Tetragonal FeCo2In3 from first principles

This crystal was derived from FeRh2Al3 (P4/mmm) by replacing Al by In, then replacing Rh by Co.

How was it computed?
VASP relaxed the cell in PBEsol, with PBE PAW potentials (Fe, Co, In_d), a 450 eV cutoff, Gaussian smearing of 0.1 eV. That geometry also served for r2SCAN (GPAW). A copy was also relaxed with the machine-learned potential PET-OMat-S.

Computing times, on virtual CPUs of a shared AMD EPYC server
Method | k-points | One run
PBEsol (VASP) | 7×7×3 | not given
r2SCAN (GPAW) | 7×7×3 | 5 min on 8 CPUs
HSE06 (our DFT code) | 7×7×3 | not given
PET-OMat-S | n/a | under 1 s on 1 CPU
PBEsol+DMFT (w2dynamics) | 14×14×4 | not given
One run is the wall time to compute the 12-atom cell from scratch, at fixed geometry with those k-points, plus any analysis of its bands, orbitals and charges, which differs between methods. DMFT's k-points and times are for primitive cells, which can have fewer atoms, and one run covers its bands and all the iterations of its loop.

Bulk FeCo2In3 was computed with one antiparallel order, which can lower its symmetry. At its relaxed geometry under PBEsol, the parallel order ends about 20 meV per magnetic atom higher, and no other order was tried.

What does the calculation predict?
Formation energy (eV/atom): PET-OMat-S gives 0.201
Spin moment per atom (μB): r2SCAN gives 0.23
Volume per atom (Å³): PET-OMat-S gives 15.60
Bulk modulus (GPa): PET-OMat-S gives 96

LDA in our DFT code disagrees on the spin moment per atom, giving 0.00 μB. Dynamical mean-field theory (PBEsol+DMFT in w2dynamics; U = 7.3 eV and J = 0.88 eV on Co d; U = 6.6 eV and J = 0.82 eV on Fe d) describes the paramagnet at 600 K. Such results depend on U and J. The paramagnet is a metal whose quasiparticles are damped, so its mass enhancement is rough. It has a mass enhancement of 3.4 and unscreened d moments of up to 1.7 μB.

What is known of its stability?
At 0 K, PET-OMat-S finds it unstable, with imaginary vibration in a supercell of 48 atoms (down to 35i cm⁻¹). In PBEsol it is unstable against its elements.

Where are the atoms?
The crystal is tetragonal (P4/mmm). Its 12-atom cell in extended XYZ format, in Å:
12
Lattice="-3.0424 -3.0424 0 -3.0424 3.0424 0 0 0 -9.6243" pbc="T T T"
In -1.521 -1.521 -4.812
In -1.521 -1.521 -7.963
In -1.521 -1.521 -1.661
In -1.521 1.521 -4.812
In -1.521 1.521 -7.963
In -1.521 1.521 -1.661
Fe 0 0 0
Fe -3.042 0 0
Co 0 0 -6.379
Co 0 0 -3.245
Co -3.042 0 -6.379
Co -3.042 0 -3.245